Crystal record: VWFe4 (F-43m)

VWFe4 was derived from VMoFe4 (F-43m) by replacing Mo by W.

How was it computed?
The geometry is from r2SCAN (our DFT code, 500 eV cutoff) under symmetry constraints. Single-point runs followed with SCAN (VASP). Values from PBEsol (our DFT code) and the machine-learned potential PET-OMat-S follow a separate relaxation.

Computing times, on virtual CPUs of a shared AMD EPYC server
Method | k-points | One run
r2SCAN (our DFT code) | 9×9×9 | 88 s on 1 CPU
PBEsol (our DFT code) | 9×9×9 | 51 s on 1 CPU
SCAN (VASP) | 9×9×9 | not given
PET-OMat-S | n/a | under 1 s on 1 CPU
PBEsol+DMFT (w2dynamics) | 16×16×16 | not given
One run is the wall time to compute the 6-atom cell from scratch, at fixed geometry with those k-points, plus any analysis of its bands, orbitals and charges, which differs between methods. DMFT's k-points and times are for primitive cells, which can have fewer atoms, and one run covers its bands and all the iterations of its loop.

r2SCAN tends to overstate a metal's moments. The density of states is a broadened average over interpolated bands, and can be 20% or more from the value at the Fermi level itself. The spins were started parallel, and another order may lie lower.

Where are the atoms?
data_VWFe4
_symmetry_space_group_name_H-M 'F-43m'
_symmetry_Int_Tables_number 216
_cell_length_a 6.698
_cell_length_b 6.698
_cell_length_c 6.698
_cell_angle_alpha 90
_cell_angle_beta 90
_cell_angle_gamma 90
loop_
_atom_site_label
_atom_site_fract_x
_atom_site_fract_y
_atom_site_fract_z
V1 0 0 0
Fe1 0.1252 0.1252 0.6252
W1 0.25 0.25 0.25

What is known of its stability?
At 0 K, PBEsol finds no imaginary vibration at the zone centre. In r2SCAN it is unstable against its elements.

What does the calculation predict?
Property | r2SCAN | PBEsol | PET-OMat-S | SCAN
Formation energy (eV/atom) | 0.111 | −0.079 | −0.024 | n/a
Spin moment per atom (μB) | 1.62 | 0.44 | n/a | 1.56
Volume per atom (Å³) | 12.52 | 11.48 | 12.06 | n/a
Bulk modulus (GPa) | 195 | 265 | 173 | n/a
Density of states at E_F (states/eV per atom) | 0.66 | 1.40 | n/a | 0.73
Shear modulus (GPa) | 115 | 124 | 85 | n/a
Debye temperature from elasticity (K) | 480 | 494 | 411 | n/a

It has no band gap in r2SCAN. LDA in the program GPAW has no result, as it didn't converge within the allowed steps. The hybrid HSE06 in our DFT code has no result, as its electronic state failed the program's own checks. Dynamical mean-field theory (PBEsol+DMFT in w2dynamics; U = 6.6 eV and J = 0.82 eV on Fe d; U = 4.9 eV and J = 0.64 eV on V d) describes the paramagnet at 600 K. Such results depend on U and J. The paramagnet is a Fermi liquid. It has a mass enhancement of 1.9 and unscreened d moments of up to 0.8 μB.